Crystal record: MnPS4 (C2/m)

MnPS4 was derived from CrPS4 (C2/m) by replacing Cr by Mn.

We optimised the atoms and lattice with plane-wave rVV10 in our DFT code, keeping the symmetry. For comparison we relaxed it with r2SCAN+rVV10 (VASP).

Computing times, on virtual CPUs of a shared Intel Xeon (Granite Rapids) server
Method | k-points | One run
rVV10 (our DFT code) | 5×5×5 | 2.9 min on 2 CPUs
r2SCAN+rVV10 (VASP) | 5×5×5 | not given
HSE06 (our DFT code) | 3×3×3 | 3.3 min on 4 CPUs
One run is the wall time to compute the 12-atom cell from scratch, at fixed geometry with those k-points, plus any analysis of its bands, orbitals and charges, which differs between methods.

A machine-learned potential finds that this structure, once disturbed, distorts and gains at least 18 meV per atom. The density of states is a broadened average over interpolated bands, and can be 20% or more from the value at the Fermi level itself. The formation energy's elemental references include antiferromagnetic fcc Mn, orthorhombic P and the S8 molecule. Bulk MnPS4 was computed with parallel spins. At its relaxed geometry under rVV10, the lower of two antiparallel starts ends within 15 meV per magnetic atom, so the true order is left open. The geometry comes from the rVV10 functional, which tends to make lattice constants too large, by up to about 3%.

{"space_group": "C2/m (No. 12)", "abc_angstrom": [10.944, 7.606, 6.025], "angles": [90, 90.56, 90], "sites": [["P", "4i", 0.2935, 0, 0.1646], ["S", "8j", 0.3673, 0.2254, 0.3028], ["S", "4i", 0.1046, 0, 0.2069], ["S", "4i", 0.6359, 0, 0.1552], ["Mn", "4g", 0, 0.2565, 0]]}

Method | Formation energy (eV/atom) | Spin moment per atom (μB) | Volume per atom (Å³) | Density of states within 0.4 eV of E_F (states/eV per atom)
rVV10 | −0.462 | 0.67 | 20.89 | 0.30
r2SCAN+rVV10 | n/a | 0.67 | 20.59 | 0.20

It has no band gap in rVV10, and the states at the Fermi level are mainly S p and Mn d.